Relaxed structures: Ba2SrFeO6

In Ba2SrFeO6, every Fe atom was replaced by Sc or Ru. Each began in the structure of Ba2SrFeO6, and the atoms and the lattice relaxed within its symmetry.

Ba2SrFeO6 (Fm-3m), spin-polarized, relaxed in r2SCAN (VASP):
{"group": "Fm-3m", "cell": {"a": 8.427}, "sites": [["Ba", "8c", 0.25, 0.25, 0.25], ["Fe", "4b", 0, 0, 0.5], ["O", "24e", 0, 0, 0.2813], ["Sr", "4a", 0, 0, 0]]}

Ba2SrFeO6 (Fm-3m), spin-polarized, relaxed in PBEsol (VASP):
{"group": "Fm-3m", "cell": {"a": 8.363}, "sites": [["Ba", "8c", 0.25, 0.25, 0.25], ["Fe", "4b", 0, 0, 0.5], ["O", "24e", 0, 0, 0.2806], ["Sr", "4a", 0, 0, 0]]}

Ba2SrFeO6 (Fm-3m), spin-polarized, relaxed in MS-PBEl (VASP):
{"group": "Fm-3m", "cell": {"a": 8.496}, "sites": [["Ba", "8c", 0.25, 0.25, 0.25], ["Fe", "4b", 0, 0, 0.5], ["O", "24e", 0, 0, 0.2817], ["Sr", "4a", 0, 0, 0]]}

Ba2SrFeO6 (Fm-3m), spin-polarized, relaxed in optB88-vdW (SIESTA):
{"group": "Fm-3m", "cell": {"a": 8.464}, "sites": [["Ba", "8c", 0.25, 0.25, 0.25], ["Fe", "4b", 0, 0, 0.5], ["O", "24e", 0, 0, 0.2804], ["Sr", "4a", 0, 0, 0]]}

Ba2SrScO6 (Fm-3m), unstable to distortion according to a learned potential, relaxed in PBEsol (VASP):
{"group": "Fm-3m", "cell": {"a": 8.701}, "sites": [["Ba", "8c", 0.25, 0.25, 0.25], ["O", "24e", 0, 0, 0.2659], ["Sc", "4b", 0, 0, 0.5], ["Sr", "4a", 0, 0, 0]]}

Ba2SrScO6 (Fm-3m), unstable to distortion according to a learned potential, relaxed in optB88-vdW (SIESTA):
{"group": "Fm-3m", "cell": {"a": 8.823}, "sites": [["Ba", "8c", 0.25, 0.25, 0.25], ["O", "24e", 0, 0, 0.2667], ["Sc", "4b", 0, 0, 0.5], ["Sr", "4a", 0, 0, 0]]}

Ba2SrRuO6 (Fm-3m), spin-polarized, unstable to distortion according to a learned potential, relaxed in PBEsol (VASP):
{"group": "Fm-3m", "cell": {"a": 8.493}, "sites": [["Ba", "8c", 0.25, 0.25, 0.25], ["O", "24e", 0, 0, 0.276], ["Ru", "4b", 0, 0, 0.5], ["Sr", "4a", 0, 0, 0]]}

Ba2SrRuO6 (Fm-3m), spin-polarized, unstable to distortion according to a learned potential, relaxed in MS-PBEl (VASP):
{"group": "Fm-3m", "cell": {"a": 8.626}, "sites": [["Ba", "8c", 0.25, 0.25, 0.25], ["O", "24e", 0, 0, 0.2771], ["Ru", "4b", 0, 0, 0.5], ["Sr", "4a", 0, 0, 0]]}

Ba2SrRuO6 (Fm-3m), spin-polarized, unstable to distortion according to a learned potential, relaxed in optB88-vdW (SIESTA):
{"group": "Fm-3m", "cell": {"a": 8.602}, "sites": [["Ba", "8c", 0.25, 0.25, 0.25], ["O", "24e", 0, 0, 0.2754], ["Ru", "4b", 0, 0, 0.5], ["Sr", "4a", 0, 0, 0]]}
